Eu2Fe12As4P3 (P-6)

The starting structure is that of Dy2Rh12As7 (P3), with Dy replaced by Eu, Rh replaced by Fe, and the As on one of its sites replaced by P.

Method
VASP relaxed the atoms and the lattice in PBE+U, with PBE PAW potentials (P, Fe_pv, As, Eu), a 520 eV cutoff, Gaussian smearing of 0.1 eV, U = 6 eV on Eu f and 3×3×7 k-points along the computed cell's own vectors. The spins are collinear and spin–orbit coupling is left out, so no moment has an orbital part. An atom's moment is the part within a sphere round it, so the atoms' moments needn't add up to the cell's. In a test, such moments on V to Ni lay typically 0.2 to 0.4 μB from measured ordered moments.

Computing times, on virtual CPUs of a shared server
Method | k-points | Work | Runs | Total CPU time
PBE+U (VASP) | 3×3×7 | 1 cell of 21 atoms, relaxed | 7 | 49 h
A total includes any relaxation, mostly from another method's geometry, and further runs for band edges, spin states, other properties or references, whose cells and meshes can differ.

The atoms moved far, or the cell changed much in shape, as it relaxed. So its bonds may not be those of the starting structure. The PBE+U formation energy is against the pure elements, each relaxed by the same method, and has no fitted corrections. In a test on known compounds, such values lay typically 0.05 eV per atom from measured enthalpies, and over 0.18 in one case of ten. It doesn't show whether the crystal is stable against other compounds.

Structure
The crystal is hexagonal, P-6 (No. 174), with a = 9.465 Å, c = 3.681 Å. These and the sites are of the conventional cell, and the computed one has 21 atoms.

Element | Site | Position | Spin moment in PBE+U (μB)
P | 3j | 0.2726, 0.0597, 0 | −0.03
Fe | 3k | 0.0978, 0.3661, 1/2 | 2.01
Fe | 3j | 0.2263, 0.2855, 0 | 1.90
Fe | 3k | 0.3890, 0.2096, 1/2 | 0.08
Fe | 3j | 0.5389, 0.1134, 0 | 1.84
As | 1f | 2/3, 1/3, 1/2 | −0.04
As | 3k | 0.0639, 0.6074, 1/2 | −0.04
Eu | 1b | 0, 0, 1/2 | −6.67
Eu | 1c | 1/3, 2/3, 0 | −6.70

Results
Net spin moment of the 21-atom cell: PBE+U gives 2.67 μB
Formation energy: PBE+U gives −0.366 eV/atom
Volume: PBE+U gives 13.60 Å³ per atom

In PBE+U the state given has antiparallel spins that don't cancel, and no gap or one of under 0.1 eV. Its spins started with sizes of 3 μB on Fe and 7 μB on Eu. The crystal was relaxed from a start with the spin of Eu opposed to those of the 3d metals. No other order was tried, so the true one is left open. The relaxation kept the symmetry of the atoms and their starting spins. Any distortions of under 0.02 Å were then averaged out. The crystal started in the space group P3 and ended in P-6.